Relaxed structures: La2ScPdO6

In La2ScPdO6, one O atom in 18 (4-fold site) was replaced by N, F or S. All runs used one cell of 30 atoms, in which the atoms and the lattice relaxed.

La2ScPdO6 (C2/m), relaxed in r2SCAN:
{"group": "C2/m", "cell": {"a": 10.047, "b": 5.575, "c": 5.655, "beta": 123.21}, "sites": [["La", "4i", 0.2463, 0.5, 0.2301], ["O", "4i", 0.2365, 0.5, 0.6334], ["O", "8j", 0.0615, 0.2475, 0.8153], ["Pd", "2a", 0, 0, 0], ["Sc", "2d", 0, 0.5, 0.5]]}

La2ScPdO6 (C2/m), relaxed in PBEsol:
{"group": "C2/m", "cell": {"a": 9.982, "b": 5.53, "c": 5.621, "beta": 123.22}, "sites": [["La", "4i", 0.246, 0.5, 0.2291], ["O", "4i", 0.2369, 0.5, 0.6337], ["O", "8j", 0.0626, 0.2474, 0.8164], ["Pd", "2a", 0, 0, 0], ["Sc", "2d", 0, 0.5, 0.5]]}

La2ScPdO6 (C2/m), relaxed in HSE12:
{"group": "C2/m", "cell": {"a": 10.023, "b": 5.547, "c": 5.614, "beta": 122.96}, "sites": [["La", "4i", 0.2464, 0.5, 0.2284], ["O", "4i", 0.2361, 0.5, 0.6327], ["O", "8j", 0.0619, 0.2467, 0.817], ["Pd", "2a", 0, 0, 0], ["Sc", "2d", 0, 0.5, 0.5]]}

La2ScPdO6 (C2/m), relaxed in HSE06:
{"group": "C2/m", "cell": {"a": 10.044, "b": 5.558, "c": 5.62, "beta": 122.92}, "sites": [["La", "4i", 0.2463, 0.5, 0.228], ["O", "4i", 0.2357, 0.5, 0.6315], ["O", "8j", 0.0625, 0.2468, 0.8175], ["Pd", "2a", 0, 0, 0], ["Sc", "2d", 0, 0.5, 0.5]]}

N substituting for O (4-fold site) in La2ScPdO6 (C2/m), 1 in 18, relaxed in r2SCAN:
30
Lattice="-3.0986 -0.026 4.7752 6.7863 -0.0046 4.5665 -4.9251 8.4091 0.0701" pbc="T T T"
O -1.164 1.387 0.872
O -1.209 4.234 0.959
La -3.178 5.65 1.18
O 1.442 0.049 1.6
Sc -1.556 2.779 2.379
Sc -1.519 8.378 2.37
O 0.398 2.79 2.969
O -4.495 5.549 3.176
La 0.102 5.591 3.6
O 3.029 1.469 3.697
La -4.752 8.392 3.662
O 2.968 4.245 3.76
N -1.996 6.944 3.772
O -1.924 1.348 3.857
O -1.937 4.155 3.903
Pd 1.853 2.81 4.663
Pd -3.077 5.595 4.743
O 0.747 1.369 5.555
O 0.68 4.16 5.621
O -4.225 7.007 5.599
O 0.745 7 5.583
La 3.528 -0.012 5.688
La -1.351 2.722 5.843
O -1.691 5.627 6.337
O 3.281 2.756 6.366
Sc 0.285 5.594 7.044
O -2.656 8.321 7.765
La 1.969 2.819 8.286
O -0.062 7.002 8.508
Pd 3.694 -0.03 9.327

N substituting for O (4-fold site) in La2ScPdO6 (C2/m), 1 in 18, relaxed in PBEsol:
30
Lattice="-3.0816 -0.0224 4.7491 6.7275 -0.0073 4.5275 -4.8925 8.3514 0.0794" pbc="T T T"
O -1.166 1.377 0.86
O -1.188 4.198 0.956
La -3.146 5.615 1.189
O 1.413 0.051 1.574
Sc -1.547 2.754 2.366
Sc -1.516 8.321 2.365
O 0.405 2.754 2.968
O -4.486 5.504 3.136
La 0.086 5.554 3.577
O 3.003 1.458 3.68
O 2.955 4.207 3.744
N -2.011 6.901 3.74
La -4.717 8.33 3.656
O -1.912 1.336 3.837
O -1.92 4.12 3.875
Pd 1.83 2.792 4.633
Pd -3.065 5.554 4.72
O 0.725 1.367 5.522
O 0.703 6.96 5.535
O 0.647 4.132 5.567
O -4.203 6.971 5.578
La -1.406 8.328 5.717
La -1.352 2.709 5.798
O 3.235 2.747 6.301
O -1.682 5.596 6.329
Sc 0.273 5.557 7.004
O -2.638 8.269 7.736
La 1.941 2.81 8.235
O -0.061 6.955 8.474
Pd 3.651 -0.03 9.262

N substituting for O (4-fold site) in La2ScPdO6 (C2/m), 1 in 18, relaxed in HSE06:
30
Lattice="-3.0656 -0.0327 4.7697 6.7681 -0.0016 4.5964 -4.8916 8.406 0.0459" pbc="T T T"
O -1.225 1.341 0.778
O -1.271 4.254 0.959
La -3.148 5.762 1.138
O -3.524 8.35 1.529
Sc -1.559 2.778 2.372
Sc -1.457 8.394 2.377
O 0.34 2.47 2.774
O -4.397 5.512 3.189
La 0.248 0.121 3.611
La 0.128 5.624 3.621
O 2.974 1.48 3.657
O 2.896 4.36 3.75
N -2.01 6.94 3.706
O -1.895 4.179 3.905
O -1.836 1.334 3.979
Pd 1.875 2.892 4.693
Pd -3.04 5.6 4.718
Pd -3.049 -0.02 4.751
O 0.795 7.016 5.547
O 0.809 1.384 5.638
O -4.107 7.03 5.576
La 3.488 0.081 5.709
O 0.731 4.234 5.653
La -1.271 2.742 5.873
O -1.704 5.632 6.275
O 3.329 2.338 6.633
Sc 0.318 5.642 7.045
O -2.537 8.208 7.883
La 1.934 2.849 8.285
O 0.011 7.081 8.487

F substituting for O (4-fold site) in La2ScPdO6 (C2/m), 1 in 18, relaxed in r2SCAN:
30
Lattice="-3.0769 -0.0078 4.7049 7.2622 0.0148 4.835 -5.1509 8.3016 -0.0668" pbc="T T T"
O -1.338 4.162 0.808
O -1.175 1.388 0.873
La -3.388 5.539 1.001
O -3.485 8.284 1.812
Sc -1.534 2.8 2.375
O 0.448 2.938 2.927
O -4.719 5.565 2.887
La 0.362 5.493 3.636
La -4.944 8.255 3.582
O -1.808 1.367 3.865
O 3.307 4.121 3.889
O -1.859 4.204 3.888
F -1.797 6.922 3.895
O 3.352 1.346 3.974
Pd -3.061 0.004 4.705
Pd 2.106 2.739 4.751
Pd -3.13 5.486 4.771
O 0.844 1.39 5.578
O 0.907 4.133 5.588
O -4.356 6.84 5.589
O 0.904 6.944 5.588
La -1.22 2.798 5.797
La 4.031 0.081 5.985
O -1.393 5.574 6.479
O 3.749 2.686 6.613
Sc 0.577 0.053 7.062
Sc 0.581 5.533 7.091
O -2.634 8.281 7.637
La 2.326 2.754 8.439
O 0.229 6.942 8.592

F substituting for O (4-fold site) in La2ScPdO6 (C2/m), 1 in 18, relaxed in PBEsol:
30
Lattice="-3.0605 -0.0096 4.6759 7.217 0.015 4.8011 -5.1185 8.2297 -0.0664" pbc="T T T"
O -1.358 4.129 0.794
O -1.167 1.379 0.861
La -3.379 5.49 0.987
O -3.465 8.22 1.792
Sc -1.525 2.778 2.36
O 0.445 2.95 2.898
O -4.689 5.528 2.882
La 0.361 5.438 3.613
La -4.912 8.165 3.564
O -1.781 1.349 3.843
O 3.283 4.085 3.861
O -1.839 4.166 3.878
F -1.773 6.856 3.88
O 3.339 1.333 3.953
Pd -3.04 0.004 4.673
Pd 2.091 2.71 4.718
Pd -3.114 5.432 4.749
O 0.834 1.369 5.53
O 0.904 6.883 5.546
O 0.893 4.09 5.552
O -4.346 6.769 5.554
La -1.211 2.764 5.756
La 4.011 0.078 5.947
O -1.388 5.551 6.423
O 3.726 2.652 6.573
Sc 0.572 0.048 7.017
Sc 0.574 5.482 7.042
O -2.617 8.216 7.592
La 2.304 2.722 8.385
O 0.229 6.882 8.535

S substituting for O (4-fold site) in La2ScPdO6 (C2/m), 1 in 18, relaxed in r2SCAN:
30
Lattice="-3.1323 -0.1022 4.8045 7.0155 -0.0419 4.6931 -5.0242 8.4958 -0.0919" pbc="T T T"
O -0.993 1.587 0.803
O -1.443 4.34 1.066
La -3.307 5.768 1.077
O 1.568 0.232 1.695
Sc -1.562 2.846 2.428
O 0.412 3.027 3.044
O -4.693 5.558 3.01
La -4.87 8.328 3.462
O -1.88 1.118 3.609
La 0.575 5.554 3.61
O 3.307 1.494 3.746
S -1.967 6.824 3.716
O 3.142 4.246 3.83
O -2.375 3.804 4.072
Pd 2.02 2.769 4.661
Pd -3.116 -0.066 4.766
Pd -3.292 5.459 4.871
O 0.818 1.331 5.441
O -4.451 7.025 5.459
O 0.841 4.107 5.609
O 0.891 7.134 5.718
La 3.902 0.187 5.911
La -1.367 2.69 5.877
O 3.457 2.57 6.399
O -1.525 5.266 6.43
Sc 0.49 0.043 6.973
Sc 0.41 5.529 7.033
O -2.621 8.336 7.555
La 2.189 2.852 8.408
O -0.159 6.844 8.553

S substituting for O (4-fold site) in La2ScPdO6 (C2/m), 1 in 18, relaxed in PBEsol:
30
Lattice="-3.1138 -0.0999 4.7745 6.9602 -0.0454 4.6547 -4.992 8.429 -0.0871" pbc="T T T"
O -0.994 1.573 0.799
O -1.458 4.304 1.051
La -3.292 5.737 1.068
O 1.554 0.231 1.679
Sc -1.557 2.825 2.417
O 0.404 3.024 3.011
O -4.658 5.529 3
La -4.837 8.259 3.446
O -1.862 1.108 3.599
La 0.575 5.521 3.581
O 3.293 1.472 3.731
S -1.961 6.76 3.687
O 3.116 4.218 3.797
O -2.379 3.767 4.053
Pd 2.003 2.745 4.625
Pd -3.098 -0.062 4.736
Pd -3.282 5.413 4.842
O 0.806 1.319 5.402
O -4.43 6.971 5.424
O 0.826 4.073 5.564
O 0.878 7.077 5.671
La -1.362 2.668 5.839
La 3.87 0.182 5.861
O 3.424 2.525 6.371
O -1.525 5.227 6.366
Sc 0.486 0.043 6.931
Sc 0.398 5.484 6.976
O -2.605 8.226 7.518
La 2.164 2.839 8.356
O -0.167 6.791 8.489

S substituting for O (4-fold site) in La2ScPdO6 (C2/m), 1 in 18, relaxed in HSE12:
30
Lattice="-3.105 -0.0823 4.7856 7.0225 0.0609 4.7212 -4.9439 8.405 -0.0347" pbc="T T T"
O -0.91 1.624 0.873
O -1.418 4.295 1.115
La -3.289 5.684 1.097
O 1.647 0.507 1.923
Sc -1.398 2.846 2.497
O -4.63 5.462 3.072
O 0.568 3.029 3.204
O -1.923 1.142 3.524
La -4.784 8.275 3.464
La 0.683 5.777 3.619
O 3.422 1.572 3.828
S -1.938 6.827 3.812
O 3.188 4.248 3.918
O -2.355 3.803 4.061
Pd 2.062 2.813 4.703
Pd -3.077 -0.043 4.762
Pd -3.268 5.438 4.893
O 0.868 1.407 5.421
O -4.482 6.967 5.462
O 0.946 4.141 5.636
O 1.023 7.159 5.828
La -1.289 2.733 5.904
La 3.947 0.269 5.965
O 3.299 2.677 6.276
O -1.428 5.238 6.435
Sc 0.507 0.098 6.944
Sc 0.492 5.549 7.069
O -2.577 7.994 7.373
La 2.273 2.944 8.499
O -0.124 6.843 8.578
